Relaxed structures: NiCu4Al2

Films of NiCu4Al2 with (010) faces were cut to different thicknesses. Each has the bulk's composition, and bare surfaces. Indices refer to the conventional cell of the ordered crystal (Cm). The in-plane lattice was held at the bulk's, and all atoms relaxed.

NiCu4Al2 (Cm), relaxed in PBEsol:
{"group": "Cm", "cell": {"a": 8.357, "b": 3.575, "c": 5.624, "beta": 95.72}, "sites": [["Al", "2a", 0.2096, 0.5, 0.136], ["Al", "2a", 0.4325, 0, 0.3073], ["Cu", "2a", 0.0752, 0.5, 0.7131], ["Cu", "2a", 0.2836, 0, 0.8524], ["Cu", "2a", 0.3577, 0.5, 0.5779], ["Cu", "2a", 0.4956, 0.5, 0.9969], ["Ni", "2a", 0.1457, 0, 0.4164]]}

The (010) surface of NiCu4Al2 (Cm), 3.6 Å film, relaxed in r2SCAN:
14
Lattice="5.6226 0.0147 0 -0.8266 8.3411 0 0 0 14.7862" pbc="T T F"
Al 4.268 6.524 6.35
Al 3.875 0.734 6.467
Cu 1.818 5.261 6.506
Cu 0.795 7.776 6.476
Cu 0.674 1.839 6.595
Cu 5.168 4.15 6.6
Ni 2.999 2.97 6.901
Ni 2.586 7.141 7.885
Cu 0.26 6.009 8.192
Cu 4.754 8.32 8.187
Cu 2.232 1.09 8.28
Cu 1.208 3.605 8.31
Al 3.462 4.905 8.319
Al 4.681 2.353 8.436

The (010) surface of NiCu4Al2 (Cm), 3.6 Å film, relaxed in PBEsol:
14
Lattice="5.6249 0.0046 0 -0.8419 8.3151 0 0 0 14.7862" pbc="T T F"
Al 4.256 6.482 6.333
Al 3.865 0.739 6.441
Cu 1.813 5.234 6.514
Cu 0.783 7.743 6.464
Cu 0.675 1.835 6.601
Cu 5.163 4.12 6.627
Ni 2.998 2.968 6.917
Ni 2.577 7.126 7.869
Cu 0.254 5.993 8.185
Cu 4.742 8.278 8.16
Cu 2.234 1.076 8.272
Cu 1.204 3.585 8.322
Al 3.444 4.896 8.345
Al 4.677 2.325 8.453

The (010) surface of NiCu4Al2 (Cm), 5.4 Å film, relaxed in r2SCAN:
21
Lattice="5.6226 0.0147 0 -0.8266 8.3411 0 0 0 16.5723" pbc="T T F"
Al 3.845 0.679 6.455
Cu 0.664 1.817 6.535
Cu 1.851 5.337 6.539
Al 4.2 6.549 6.46
Cu -0.414 4.189 6.562
Cu 0.844 7.719 6.608
Ni 2.991 2.963 6.685
Cu 5.581 0.037 8.286
Cu 2.243 1.164 8.286
Al 4.647 2.421 8.286
Cu 1.252 3.566 8.286
Al 3.448 4.762 8.286
Cu 0.233 5.977 8.286
Ni 2.592 7.128 8.286
Ni 2.991 2.963 9.887
Cu 0.664 1.817 10.037
Cu -0.414 4.189 10.01
Cu 1.851 5.337 10.033
Cu 0.844 7.719 9.964
Al 3.845 0.679 10.118
Al 4.2 6.549 10.112

The (010) surface of NiCu4Al2 (Cm), 5.4 Å film, relaxed in PBEsol:
21
Lattice="5.6249 0.0046 0 -0.8419 8.3151 0 0 0 16.5723" pbc="T T F"
Al 3.838 0.673 6.443
Cu 0.665 1.804 6.54
Cu 1.84 5.321 6.545
Al 4.198 6.518 6.451
Cu -0.419 4.168 6.566
Cu 0.831 7.692 6.619
Ni 2.982 2.955 6.691
Cu 5.582 0.027 8.286
Cu 2.244 1.158 8.286
Al 4.648 2.402 8.286
Cu 1.244 3.552 8.286
Al 3.438 4.742 8.286
Cu 0.222 5.953 8.286
Ni 2.583 7.1 8.286
Ni 2.982 2.955 9.881
Cu 0.665 1.804 10.032
Cu -0.419 4.168 10.006
Cu 1.84 5.321 10.028
Cu 0.831 7.692 9.953
Al 3.838 0.673 10.13
Al 4.198 6.518 10.121

The (010) surface of NiCu4Al2 (Cm), 7.1 Å film, relaxed in r2SCAN:
28
Lattice="5.6226 0.0147 0 -0.8266 8.3411 0 0 0 18.3585" pbc="T T F"
Al 3.87 0.666 6.423
Al 4.172 6.56 6.42
Cu 0.652 1.825 6.536
Cu 1.853 5.339 6.532
Cu -0.414 4.194 6.565
Cu 0.855 7.723 6.581
Ni 2.987 2.958 6.689
Cu 5.615 0.04 8.277
Cu 2.253 1.176 8.28
Al 4.632 2.421 8.3
Cu 1.253 3.559 8.301
Al 3.434 4.749 8.287
Cu 0.235 5.984 8.267
Ni 2.587 7.126 8.284
Al 3.847 0.579 10.072
Cu 0.648 1.814 10.091
Ni 3.001 2.956 10.075
Cu 5.202 4.21 10.081
Cu 1.84 5.347 10.079
Al 4.218 6.592 10.058
Cu 0.84 7.73 10.058
Ni 2.574 7.128 11.67
Cu 0 0.023 11.793
Cu 2.266 1.169 11.826
Cu 1.268 3.552 11.777
Cu 0.238 5.995 11.823
Al 4.586 2.39 11.939
Al 3.457 4.836 11.936

The (010) surface of NiCu4Al2 (Cm), 7.1 Å film, relaxed in PBEsol:
28
Lattice="5.6249 0.0046 0 -0.8419 8.3151 0 0 0 18.3585" pbc="T T F"
Al 3.864 0.662 6.42
Al 4.172 6.526 6.418
Cu 0.655 1.816 6.544
Cu 1.84 5.32 6.54
Cu -0.418 4.172 6.576
Cu 0.839 7.697 6.592
Ni 2.978 2.95 6.699
Cu 5.617 0.032 8.277
Cu 2.251 1.17 8.283
Al 4.633 2.408 8.305
Cu 1.247 3.544 8.311
Al 3.422 4.726 8.292
Cu 0.226 5.961 8.271
Ni 2.576 7.098 8.278
Cu 0.826 7.702 10.047
Al 3.843 0.568 10.067
Cu 0.647 1.804 10.088
Ni 2.997 2.94 10.08
Cu 5.196 4.19 10.081
Cu 1.831 5.327 10.075
Al 4.213 6.565 10.054
Ni 2.557 7.107 11.66
Cu 0.003 0.015 11.783
Cu 2.261 1.162 11.818
Cu 1.26 3.539 11.767
Cu 0.234 5.973 11.815
Al 4.593 2.369 11.94
Al 3.443 4.819 11.939

The (010) surface of NiCu4Al2 (Cm), 8.9 Å film, relaxed in r2SCAN:
35
Lattice="5.6226 0.0147 0 -0.8266 8.3411 0 0 0 20.1446" pbc="T T F"
Al 3.865 0.668 6.418
Al 4.172 6.572 6.421
Cu 0.655 1.815 6.539
Cu 1.848 5.345 6.541
Cu -0.41 4.194 6.559
Cu 0.854 7.719 6.591
Ni 2.993 2.963 6.674
Cu 5.611 0.04 8.285
Cu 2.261 1.175 8.272
Al 4.63 2.422 8.294
Cu 1.257 3.558 8.288
Al 3.442 4.756 8.281
Cu 0.222 5.983 8.27
Ni 2.588 7.127 8.299
Al 3.839 0.568 10.072
Cu 0.666 1.794 10.072
Ni 2.981 2.959 10.072
Cu -0.4 4.194 10.072
Cu 1.833 5.369 10.072
Al 4.204 6.599 10.072
Cu 0.846 7.721 10.072
Ni 2.588 7.127 11.845
Cu 5.611 0.04 11.86
Cu 2.261 1.175 11.873
Al 4.63 2.422 11.85
Cu 1.257 3.558 11.856
Al 3.442 4.756 11.864
Cu 0.222 5.983 11.874
Ni 2.993 2.963 13.47
Cu 0.655 1.815 13.606
Cu -0.41 4.194 13.585
Cu 1.848 5.345 13.604
Cu 0.854 7.719 13.554
Al 3.865 0.668 13.727
Al 4.172 6.572 13.724

The (010) surface of NiCu4Al2 (Cm), 8.9 Å film, relaxed in PBEsol:
35
Lattice="5.6249 0.0046 0 -0.8419 8.3151 0 0 0 20.1446" pbc="T T F"
Al 3.858 0.665 6.417
Al 4.172 6.538 6.421
Cu 0.657 1.805 6.548
Cu -0.415 4.173 6.572
Cu 1.838 5.324 6.55
Cu 0.839 7.694 6.604
Ni 2.982 2.955 6.687
Cu 5.613 0.031 8.288
Cu 2.258 1.167 8.279
Al 4.632 2.407 8.301
Cu 1.249 3.544 8.298
Al 3.43 4.733 8.289
Cu 0.215 5.962 8.276
Ni 2.576 7.098 8.298
Al 3.833 0.554 10.072
Cu 0.665 1.785 10.072
Ni 2.974 2.943 10.072
Cu -0.406 4.184 10.072
Cu 1.823 5.352 10.072
Al 4.201 6.574 10.072
Cu 0.832 7.693 10.072
Al 4.632 2.407 11.844
Cu 1.249 3.544 11.847
Ni 2.576 7.098 11.847
Cu 5.613 0.031 11.857
Cu 2.258 1.167 11.866
Al 3.43 4.733 11.856
Cu 0.215 5.962 11.869
Ni 2.982 2.955 13.457
Cu 0.839 7.694 13.541
Cu 0.657 1.805 13.596
Cu -0.415 4.173 13.573
Cu 1.838 5.324 13.594
Al 3.858 0.665 13.728
Al 4.172 6.538 13.724
